Relaxed structures: Zn7HgSe7Te

In Zn7HgSe7Te, every Hg atom was replaced by Be, Mg or Pb. Each began in the structure of Zn7HgSe7Te, and the atoms and the lattice relaxed within its symmetry.

Zn7BeSe7Te (P3m1), relaxed in PBEsol (VASP):
{"group": "P3m1", "cell": {"a": 3.976, "c": 26.197}, "sites": [["Be", "1b", "1/3", "2/3", 0.2518], ["Se", "1b", "1/3", "2/3", 0.1022], ["Se", "1b", "1/3", "2/3", 0.3369], ["Se", "1b", "1/3", "2/3", 0.5868], ["Se", "1c", "2/3", "1/3", 0.2276], ["Se", "1c", "2/3", "1/3", 0.4619], ["Se", "1c", "2/3", "1/3", 0.7117], ["Se", "1c", "2/3", "1/3", 0.9774], ["Te", "1b", "1/3", "2/3", 0.8432], ["Zn", "1b", "1/3", "2/3", 0.009], ["Zn", "1b", "1/3", "2/3", 0.4936], ["Zn", "1b", "1/3", "2/3", 0.7434], ["Zn", "1c", "2/3", "1/3", 0.1341], ["Zn", "1c", "2/3", "1/3", 0.3688], ["Zn", "1c", "2/3", "1/3", 0.6185], ["Zn", "1c", "2/3", "1/3", 0.8849]]}

Zn7BeSe7Te (P3m1), relaxed in r2SCAN (VASP):
{"group": "P3m1", "cell": {"a": 3.997, "c": 26.335}, "sites": [["Be", "1b", "1/3", "2/3", 0.2521], ["Se", "1b", "1/3", "2/3", 0.102], ["Se", "1b", "1/3", "2/3", 0.3371], ["Se", "1b", "1/3", "2/3", 0.5868], ["Se", "1c", "2/3", "1/3", 0.2272], ["Se", "1c", "2/3", "1/3", 0.462], ["Se", "1c", "2/3", "1/3", 0.7117], ["Se", "1c", "2/3", "1/3", 0.9773], ["Te", "1b", "1/3", "2/3", 0.8433], ["Zn", "1b", "1/3", "2/3", 0.0089], ["Zn", "1b", "1/3", "2/3", 0.4936], ["Zn", "1b", "1/3", "2/3", 0.7434], ["Zn", "1c", "2/3", "1/3", 0.1338], ["Zn", "1c", "2/3", "1/3", 0.3689], ["Zn", "1c", "2/3", "1/3", 0.6186], ["Zn", "1c", "2/3", "1/3", 0.8849]]}

Zn7MgSe7Te (P3m1), relaxed in PBEsol (VASP):
{"group": "P3m1", "cell": {"a": 4.043, "c": 26.607}, "sites": [["Mg", "1b", "1/3", "2/3", 0.2513], ["Se", "1b", "1/3", "2/3", 0.0944], ["Se", "1b", "1/3", "2/3", 0.3483], ["Se", "1b", "1/3", "2/3", 0.592], ["Se", "1c", "2/3", "1/3", 0.2158], ["Se", "1c", "2/3", "1/3", 0.4704], ["Se", "1c", "2/3", "1/3", 0.7138], ["Se", "1c", "2/3", "1/3", 0.9727], ["Te", "1b", "1/3", "2/3", 0.8421], ["Zn", "1b", "1/3", "2/3", 0.0023], ["Zn", "1b", "1/3", "2/3", 0.4999], ["Zn", "1b", "1/3", "2/3", 0.7434], ["Zn", "1c", "2/3", "1/3", 0.124], ["Zn", "1c", "2/3", "1/3", 0.3784], ["Zn", "1c", "2/3", "1/3", 0.6217], ["Zn", "1c", "2/3", "1/3", 0.8813]]}

Zn7MgSe7Te (P3m1), relaxed in r2SCAN (VASP):
{"group": "P3m1", "cell": {"a": 4.062, "c": 26.721}, "sites": [["Mg", "1b", "1/3", "2/3", 0.251], ["Se", "1b", "1/3", "2/3", 0.0948], ["Se", "1b", "1/3", "2/3", 0.3475], ["Se", "1b", "1/3", "2/3", 0.5919], ["Se", "1c", "2/3", "1/3", 0.2163], ["Se", "1c", "2/3", "1/3", 0.47], ["Se", "1c", "2/3", "1/3", 0.7137], ["Se", "1c", "2/3", "1/3", 0.9729], ["Te", "1b", "1/3", "2/3", 0.8422], ["Zn", "1b", "1/3", "2/3", 0.0027], ["Zn", "1b", "1/3", "2/3", 0.4998], ["Zn", "1b", "1/3", "2/3", 0.7434], ["Zn", "1c", "2/3", "1/3", 0.1245], ["Zn", "1c", "2/3", "1/3", 0.3779], ["Zn", "1c", "2/3", "1/3", 0.6216], ["Zn", "1c", "2/3", "1/3", 0.8814]]}

Zn7PbSe7Te (P3m1), unstable to distortion according to a learned potential, relaxed in PBEsol (VASP):
{"group": "P3m1", "cell": {"a": 4.048, "c": 27.787}, "sites": [["Pb", "1b", "1/3", "2/3", 0.2539], ["Se", "1b", "1/3", "2/3", 0.0807], ["Se", "1b", "1/3", "2/3", 0.3661], ["Se", "1b", "1/3", "2/3", 0.5999], ["Se", "1c", "2/3", "1/3", 0.196], ["Se", "1c", "2/3", "1/3", 0.4836], ["Se", "1c", "2/3", "1/3", 0.7164], ["Se", "1c", "2/3", "1/3", 0.9642], ["Te", "1b", "1/3", "2/3", 0.8391], ["Zn", "1b", "1/3", "2/3", 0.5109], ["Zn", "1b", "1/3", "2/3", 0.7439], ["Zn", "1b", "1/3", "2/3", 0.9916], ["Zn", "1c", "2/3", "1/3", 0.1074], ["Zn", "1c", "2/3", "1/3", 0.3948], ["Zn", "1c", "2/3", "1/3", 0.6273], ["Zn", "1c", "2/3", "1/3", 0.876]]}

Zn7PbSe7Te (P3m1), unstable to distortion according to a learned potential, relaxed in r2SCAN (VASP):
{"group": "P3m1", "cell": {"a": 4.07, "c": 27.965}, "sites": [["Pb", "1b", "1/3", "2/3", 0.2534], ["Se", "1b", "1/3", "2/3", 0.0805], ["Se", "1b", "1/3", "2/3", 0.3664], ["Se", "1b", "1/3", "2/3", 0.6], ["Se", "1c", "2/3", "1/3", 0.1958], ["Se", "1c", "2/3", "1/3", 0.4838], ["Se", "1c", "2/3", "1/3", 0.7165], ["Se", "1c", "2/3", "1/3", 0.9642], ["Te", "1b", "1/3", "2/3", 0.8393], ["Zn", "1b", "1/3", "2/3", 0.5109], ["Zn", "1b", "1/3", "2/3", 0.7439], ["Zn", "1b", "1/3", "2/3", 0.9915], ["Zn", "1c", "2/3", "1/3", 0.1072], ["Zn", "1c", "2/3", "1/3", 0.395], ["Zn", "1c", "2/3", "1/3", 0.6275], ["Zn", "1c", "2/3", "1/3", 0.8759]]}
